Relaxed structures: HfTi

Films of HfTi with (100) faces were cut to different thicknesses. Each has the bulk's composition, and bare surfaces. Indices refer to the conventional cell of the ordered crystal (C2). The in-plane lattice was held at the bulk's, and all atoms relaxed.

HfTi (C2), relaxed in PBEsol (VASP):
{"group": "C2", "cell": {"a": 9.431, "b": 5.154, "c": 5.658, "beta": 123.51}, "sites": [["Hf", "2a", 0, 0.3619, 0], ["Hf", "4c", 0.1471, 0.7703, 0.4583], ["Ti", "2b", 0, 0.2524, 0.5], ["Ti", "4c", 0.1934, 0.9226, 0.0056]]}

The (100) surface of HfTi (C2), 6.6 Å film, relaxed in PBEsol (VASP):
10
Lattice="5.6579 0 0 0 5.1541 0 0 0 18.5484" pbc="T T F"
Hf 3.905 3.888 6.696
Ti 1.062 4.86 6.992
Ti 1.623 2.275 7.751
Hf 4.451 1.31 8.137
Ti 5.431 3.826 9.274
Hf 2.602 4.42 9.274
Hf 0.753 1.31 10.411
Ti 3.581 2.275 10.798
Ti 4.142 4.86 11.557
Hf 1.298 3.888 11.852

The (100) surface of HfTi (C2), 10.5 Å film, relaxed in PBEsol (VASP):
16
Lattice="5.6579 0 0 0 5.1541 0 0 0 22.4796" pbc="T T F"
Hf 3.836 3.917 6.678
Ti 1.025 4.952 7.001
Ti 1.481 2.35 7.667
Hf 4.292 1.315 8.143
Ti 5.34 3.834 9.139
Hf 2.535 4.352 9.297
Hf 0.714 1.41 10.34
Ti 3.525 2.057 10.831
Ti 4.28 4.634 11.649
Hf 1.434 3.987 12.14
Hf 5.271 1.775 13.182
Ti 2.466 1.257 13.341
Hf 3.514 3.892 14.337
Ti 0.667 4.927 14.813
Ti 1.123 2.375 15.479
Hf 3.97 1.34 15.802

The (100) surface of HfTi (C2), 14.4 Å film, relaxed in PBEsol (VASP):
22
Lattice="5.6579 0 0 0 5.1541 0 0 0 26.4109" pbc="T T F"
Hf 3.823 3.946 6.673
Ti 1.026 4.956 6.991
Ti 1.518 2.363 7.677
Hf 4.32 1.333 8.132
Ti 5.339 3.856 9.134
Hf 2.53 4.396 9.293
Hf 0.721 1.425 10.364
Ti 3.547 2.103 10.813
Ti 4.25 4.687 11.668
Hf 1.375 3.922 12.071
Ti 2.375 1.234 13.205
Hf 5.204 1.784 13.205
Hf 3.375 3.922 14.339
Ti 0.499 4.687 14.743
Ti 1.203 2.103 15.598
Hf 4.029 1.425 16.046
Hf 2.22 4.396 17.118
Ti 5.069 3.856 17.277
Hf 0.429 1.333 18.279
Ti 3.232 2.363 18.734
Ti 3.724 4.956 19.42
Hf 0.927 3.946 19.738
